Relaxed structures: ZrTa6C7

Hydrostatic pressure was applied to ZrTa6C7. The atoms and the lattice relaxed at each pressure.

ZrTa6C7 (R-3m), at 4 GPa, relaxed in PBEsol:
{"group": "R-3m", "cell": {"a": 3.147, "c": 54.001}, "sites": [["C", "3b", 0, 0, 0.5], ["C", "6c", 0, 0, 0.0726], ["C", "6c", 0, 0, 0.2137], ["C", "6c", 0, 0, 0.3592], ["Ta", "6c", 0, 0, 0.1432], ["Ta", "6c", 0, 0, 0.2843], ["Ta", "6c", 0, 0, 0.4294], ["Zr", "3a", 0, 0, 0]]}

ZrTa6C7 (R-3m), at 8 GPa, relaxed in PBEsol:
{"group": "R-3m", "cell": {"a": 3.135, "c": 53.799}, "sites": [["C", "3b", 0, 0, 0.5], ["C", "6c", 0, 0, 0.0726], ["C", "6c", 0, 0, 0.2137], ["C", "6c", 0, 0, 0.3592], ["Ta", "6c", 0, 0, 0.1432], ["Ta", "6c", 0, 0, 0.2843], ["Ta", "6c", 0, 0, 0.4294], ["Zr", "3a", 0, 0, 0]]}

ZrTa6C7 (R-3m), at 16 GPa, relaxed in PBEsol:
{"group": "R-3m", "cell": {"a": 3.112, "c": 53.432}, "sites": [["C", "3b", 0, 0, 0.5], ["C", "6c", 0, 0, 0.0726], ["C", "6c", 0, 0, 0.2137], ["C", "6c", 0, 0, 0.3591], ["Ta", "6c", 0, 0, 0.1432], ["Ta", "6c", 0, 0, 0.2844], ["Ta", "6c", 0, 0, 0.4293], ["Zr", "3a", 0, 0, 0]]}
